Relaxed structures: Al2PAs

One point defect at a time was put into Al2PAs: Al vacancy (next to 2 Al, 2 As and 4 P); P vacancy; As vacancy. The perfect cell has 32 atoms. Its lattice was held, and the atoms relaxed.

Al2PAs (C2/m), relaxed in r2SCAN:
{"group": "C2/m", "cell": {"a": 13.231, "b": 3.678, "c": 6.375, "beta": 118.74}, "sites": [["Al", "2a", 0, 0, 0], ["Al", "2d", 0, 0.5, 0.5], ["Al", "4i", 0.2481, 0.5, 0.7318], ["As", "4i", 0.127, 0.5, 0.9609], ["P", "4i", 0.1234, 0, 0.4558]]}

Al2PAs (C2/m), relaxed in PBEsol:
{"group": "C2/m", "cell": {"a": 13.268, "b": 3.647, "c": 6.356, "beta": 118.38}, "sites": [["Al", "2a", 0, 0, 0], ["Al", "2d", 0, 0.5, 0.5], ["Al", "4i", 0.2475, 0.5, 0.7293], ["As", "4i", 0.128, 0.5, 0.9612], ["P", "4i", 0.1224, 0, 0.4539]]}

A neutral Al vacancy (next to 2 Al, 2 As and 4 P) in Al2PAs (C2/m), 32-atom cell, relaxed in r2SCAN:
{"group": "C2/m", "cell": {"a": 12.75, "b": 7.357, "c": 13.231, "beta": 118.74}, "sites": [["Al", "2a", 0, 0, 0], ["Al", "4e", 0.25, 0.25, 0], ["Al", "4h", 0, 0.2584, 0.5], ["Al", "4i", 0.0942, 0.5, 0.2136], ["Al", "4i", 0.1075, 0, 0.2512], ["Al", "4i", 0.2422, 0.5, 0.4913], ["Al", "8j", 0.1128, 0.2365, 0.7468], ["As", "4i", 0.2292, 0.5, 0.127], ["As", "4i", 0.2332, 0, 0.1347], ["As", "8j", 0.2338, 0.2497, 0.6309], ["P", "4i", 0.022, 0.5, 0.3726], ["P", "4i", 0.0298, 0, 0.3903], ["P", "8j", 0.0263, 0.2396, 0.8764]]}

A neutral Al vacancy (next to 2 Al, 2 As and 4 P) in Al2PAs (C2/m), 32-atom cell, relaxed in PBEsol:
{"group": "C2/m", "cell": {"a": 12.711, "b": 7.294, "c": 13.268, "beta": 118.38}, "sites": [["Al", "2a", 0, 0, 0], ["Al", "4e", 0.25, 0.25, 0], ["Al", "4h", 0, 0.2585, 0.5], ["Al", "4i", 0.0954, 0.5, 0.2181], ["Al", "4i", 0.1066, 0, 0.25], ["Al", "4i", 0.2426, 0.5, 0.4939], ["Al", "8j", 0.1119, 0.2348, 0.7467], ["As", "4i", 0.227, 0.5, 0.1258], ["As", "4i", 0.2338, 0, 0.1364], ["As", "8j", 0.2345, 0.2474, 0.6326], ["P", "4i", 0.0224, 0.5, 0.3729], ["P", "4i", 0.0307, 0, 0.3908], ["P", "8j", 0.0272, 0.2406, 0.8782]]}

A neutral P vacancy in Al2PAs (C2/m), 32-atom cell, relaxed in r2SCAN:
31
Lattice="0 7.3567 0 3.0614 3.6784 -5.592 -10.1834 -3.6784 -5.5591" pbc="T T T"
As -6.394 1.839 -9.536
As -6.238 5.518 -9.527
Al -8.619 5.518 -8.382
Al -2.02 3.57 -8.28
Al -2.02 7.465 -8.28
As -4.352 3.692 -7.198
As -4.352 7.343 -7.198
Al -6.186 1.839 -7.014
Al 0.487 3.743 -6.911
Al -6.201 5.518 -6.902
Al 0.487 7.293 -6.911
P -1.33 5.518 -6.798
P -7.859 0.033 -6.69
P -1.223 1.839 -6.714
P -7.859 3.645 -6.69
Al -3.434 1.839 -5.678
Al -3.549 5.518 -5.557
P 0.78 3.681 -4.42
P -5.829 5.518 -4.402
P 0.78 7.354 -4.42
Al -0.992 5.518 -4.282
Al -7.627 -0.108 -4.22
Al -0.933 1.839 -4.189
Al -7.627 3.786 -4.22
As -2.87 0.058 -3.955
As -2.87 3.62 -3.955
Al 1.456 5.518 -2.79
As -0.841 5.518 -1.676
As -0.716 1.839 -1.608
Al 0.002 3.73 -0.025
Al 0.002 7.305 -0.025

A neutral P vacancy in Al2PAs (C2/m), 32-atom cell, relaxed in PBEsol:
31
Lattice="0 7.2939 0 3.0607 3.6469 -5.5702 -10.2556 -3.6469 -5.5782" pbc="T T T"
As -6.463 1.823 -9.527
As -6.297 5.47 -9.522
Al -8.687 5.47 -8.388
Al -2.053 3.547 -8.272
Al -2.053 7.394 -8.272
As -4.402 3.668 -7.202
As -4.402 7.273 -7.202
Al -6.247 1.823 -6.996
Al 0.463 3.715 -6.888
Al -6.261 5.47 -6.905
Al 0.463 7.226 -6.888
P -1.364 5.47 -6.787
P -7.936 0.029 -6.708
P -1.245 1.823 -6.699
P -7.936 3.617 -6.708
Al -3.471 1.823 -5.677
Al -3.579 5.47 -5.557
P 0.776 3.652 -4.406
P -5.861 5.47 -4.42
P 0.776 7.289 -4.406
Al -1.008 5.47 -4.279
Al -7.676 -0.107 -4.247
Al -0.942 1.823 -4.185
Al -7.676 3.754 -4.247
As -2.886 0.058 -3.95
As -2.886 3.589 -3.95
Al 1.45 5.47 -2.77
As -0.865 5.47 -1.679
As -0.722 1.823 -1.604
Al -0.002 3.701 -0.02
Al -0.002 7.24 -0.02

A neutral As vacancy in Al2PAs (C2/m), 32-atom cell, relaxed in r2SCAN:
31
Lattice="0 7.3567 0 3.0614 3.6784 -5.592 -10.1834 -3.6784 -5.5591" pbc="T T T"
As -6.338 5.518 -9.491
Al -2.012 3.632 -8.341
Al -2.012 7.403 -8.341
As -4.414 3.619 -7.288
As -4.414 7.416 -7.288
Al 0.438 3.716 -6.895
Al -6.162 5.518 -6.88
Al 0.438 7.319 -6.895
Al -6.211 1.839 -6.8
P -1.34 5.518 -6.767
P -7.916 -0.016 -6.719
P -1.238 1.839 -6.718
P -7.916 3.694 -6.719
Al -3.515 1.839 -5.615
Al -3.592 5.518 -5.609
P -5.775 1.839 -4.391
P 0.852 3.715 -4.394
P -5.91 5.518 -4.404
P 0.852 7.321 -4.394
Al -7.488 0.089 -4.274
Al -7.488 3.59 -4.274
Al -0.968 5.518 -4.308
Al -0.957 1.839 -4.24
As -2.779 -0.003 -3.956
As -2.779 3.681 -3.956
Al 1.499 1.839 -2.807
Al 1.471 5.518 -2.757
As -0.813 5.518 -1.663
As -0.738 1.839 -1.528
Al -0.015 3.764 -0.039
Al -0.015 7.271 -0.039

A neutral As vacancy in Al2PAs (C2/m), 32-atom cell, relaxed in PBEsol:
31
Lattice="0 7.2939 0 3.0607 3.6469 -5.5702 -10.2556 -3.6469 -5.5782" pbc="T T T"
As -6.395 5.47 -9.482
Al -2.049 3.599 -8.329
Al -2.049 7.342 -8.329
As -4.461 3.589 -7.289
As -4.461 7.352 -7.289
Al 0.41 3.689 -6.872
Al -6.219 5.47 -6.881
Al 0.41 7.251 -6.872
Al -6.259 1.823 -6.797
P -1.377 5.47 -6.763
P -7.983 -0.016 -6.74
P -1.267 1.823 -6.707
P -7.983 3.663 -6.74
Al -3.542 1.823 -5.613
Al -3.632 5.47 -5.611
P -5.8 1.823 -4.392
P 0.839 3.682 -4.38
P -5.94 5.47 -4.415
P 0.839 7.259 -4.38
Al -7.535 0.083 -4.296
Al -7.535 3.564 -4.296
Al -0.987 5.47 -4.308
Al -0.962 1.823 -4.232
As -2.802 -0.003 -3.95
As -2.802 3.649 -3.95
Al 1.501 1.823 -2.796
Al 1.454 5.47 -2.74
As -0.844 5.47 -1.666
As -0.75 1.823 -1.534
Al -0.018 3.726 -0.032
Al -0.018 7.215 -0.032
